Pb4AlRuTa2O12 (I4/mmm)

Pb4AlRuTa2O12 was built from Pb2FeTaO6 (P4/mmm; itself made from BaTiO3 by substitution) by replacing 50% of the Fe by Ru in an ordered pattern, then replacing Fe by Al.

How was it computed?
Structure relaxed by PBEsol in a DFT program. Relaxed separately: the machine-learned potential MACE-MPA-0 and r2SCAN.

Computing times, on virtual CPUs of a shared Intel Xeon (Granite Rapids) server
Method | k-points | One run
PBEsol | 6×6×6 | 2.4 min on 4 CPUs
r2SCAN | 6×6×6 | 1.9 min on 4 CPUs
MACE-MPA-0 | n/a | under 1 s on 1 CPU
One run is the wall time to compute the 20-atom cell from scratch, at fixed geometry with those k-points, plus any analysis of its bands, orbitals and charges, which differs between methods.

The density of states is a broadened average over interpolated bands, and can be 20% or more from the value at the Fermi level itself. The orbitals' densities at the program's own Fermi level add up to more than the PBEsol density of states. Two such values in three are over 10% too low, and some by half. Spin-orbit coupling is left out of the properties listed below, though the crystal holds Pb. The spins were started parallel, and another order may lie lower.

Where are the atoms?
The crystal is tetragonal, I4/mmm (No. 139), with a = 5.613 Å, c = 15.778 Å. Its sites are O 4e (0, 0, 0.1266), 4e (0, 0, 0.3769), 8f (1/4, 1/4, 1/4), 8h (0.258, 0.258, 0); Ru 2a (0, 0, 0); Al 2b (0, 0, 1/2); Ta 4e (0, 0, 0.2514); Pb 8g (0, 1/2, 0.1088).

What is known of its stability?
At 0 K, MACE-MPA-0 finds it unstable, with imaginary vibration at the zone centre (down to 91i cm⁻¹).

What does the calculation predict?
Property | PBEsol | MACE-MPA-0 | r2SCAN
Band gap (eV) | 0.00 | n/a | 0.15
Formation energy (eV/atom) | −1.964 | n/a | −2.119
Spin moment per atom (μB) | 0.05 | n/a | 0.05
Volume per atom (Å³) | 12.43 | 13.02 | 12.58
Bulk modulus (GPa) | n/a | 170 | n/a
Density of states within 0.4 eV of E_F (states/eV per atom) | 0.20 | n/a | n/a

It has no band gap in PBEsol, and the states at the Fermi level are mainly Ru d and O p.